Magnetic moments of Cs2RbNi2F7 (I4/mmm)

The starting structure is that of RbK2Mn2F7 (I4/mmm), with Mn replaced by Ni, and K replaced by Cs.

Method
VASP relaxed the atoms and the lattice in PBE+U, with PBE PAW potentials (F, Ni_pv, Rb_sv, Cs_sv), a 520 eV cutoff, Gaussian smearing of 0.05 eV, U = 6.2 eV on Ni d and 4×4×4 k-points along the computed cell's own vectors. r2SCAN was run once at that geometry, with no U, from the same starting spins. The spins are collinear and spin–orbit coupling is left out, so no moment has an orbital part. An atom's moment is the part within a sphere round it, so the atoms' moments needn't add up to the cell's. In a test, such moments on V to Ni lay typically 0.2 to 0.4 μB from measured ordered moments. In a test, a search of spin orders like the one below ended with antiparallel spins for three in four known antiferromagnets, and with parallel ones for seven in eight ferromagnets.

Computing times, on virtual CPUs of a shared Intel Xeon server
Method | k-points | Work | Runs | Total CPU time
PBE+U (VASP) | 4×4×4 | 1 cell of 24 atoms, relaxed | 8 | 8 h
r2SCAN (VASP) | 4×4×4 | 1 cell of 24 atoms, fixed geometry | 1 | 3.8 h
A total includes any relaxation, mostly from another method's geometry, and further runs for band edges, spin states, other properties or references, whose cells and meshes can differ.

The PBE+U formation energy is against the pure elements, each relaxed by the same method but with no U on Ni. It includes the fitted corrections of Wang et al. (2021) that the Materials Project uses: −0.462 eV for each F and −2.541 eV for each Ni. In a test on known compounds, such values lay typically 0.05 eV per atom from measured enthalpies, and over 0.18 in one case of ten. It doesn't show whether the crystal is stable against other compounds.

Structure
The crystal is tetragonal (I4/mmm). Its 24-atom cell in POSCAR format:
Cs2RbNi2F7
1.0
4.2043 4.2043 0
-4.2043 4.2043 0
-2.1022 2.1022 11.5743
F Ni Rb Cs
14 4 2 4
Direct
0.75 0.8384 0.8233
0.25 0.8384 0.8233
0.5 0.3246 0.3508
0.5 0.6754 0.6492
0 0 0
0.75 0.1616 0.1767
0.25 0.1616 0.1767
0.25 0.3384 0.8233
0.75 0.3384 0.8233
0 0.8246 0.3508
0 0.1754 0.6492
0.5 0.5 0
0.25 0.6616 0.1767
0.75 0.6616 0.1767
0.5 0.5883 0.8233
0.5 0.4117 0.1767
0 0.0883 0.8233
0 0.9117 0.1767
0.5 0 0
0 0.5 0
0.5 0.1839 0.6322
0.5 0.8161 0.3678
0 0.6839 0.6322
0 0.3161 0.3678

Spin moments in μB, in the same order of atoms:
PBE+U: 0.00 0.00 −0.02 0.02 0.00 0.00 0.00 0.00 0.00 0.02 −0.02 0.00 0.00 0.00 1.83 −1.83 −1.83 1.83 0.00 0.00 0.00 0.00 0.00 0.00
r2SCAN: 0.00 0.00 −0.04 0.04 0.00 0.00 0.00 0.00 0.00 0.04 −0.04 0.00 0.00 0.00 1.74 −1.74 −1.74 1.74 0.00 0.00 0.00 0.00 0.00 0.00

Results
Net spin moment of the 24-atom cell: PBE+U gives 0.00 μB, r2SCAN gives 0.00 μB
Formation energy: PBE+U gives −2.678 eV/atom
Volume: PBE+U gives 17.05 Å³ per atom

In PBE+U the state given has antiparallel spins that cancel, and a gap at the computed k-points. Its spins started with sizes of 3 μB on Ni. The cell was doubled to hold this order. The crystal was first relaxed from a start with parallel spins, and two other patterns of signs were then tried at that geometry. The lower lay 30 meV per atom of Ni below the first state, so it was relaxed in its turn and is the one given. The first had parallel spins, with a net moment of 8.00 μB for this cell. An order that wasn't tried may lie lower. The relaxation kept the symmetry of the atoms and their starting spins. Any distortions of under 0.02 Å were then averaged out.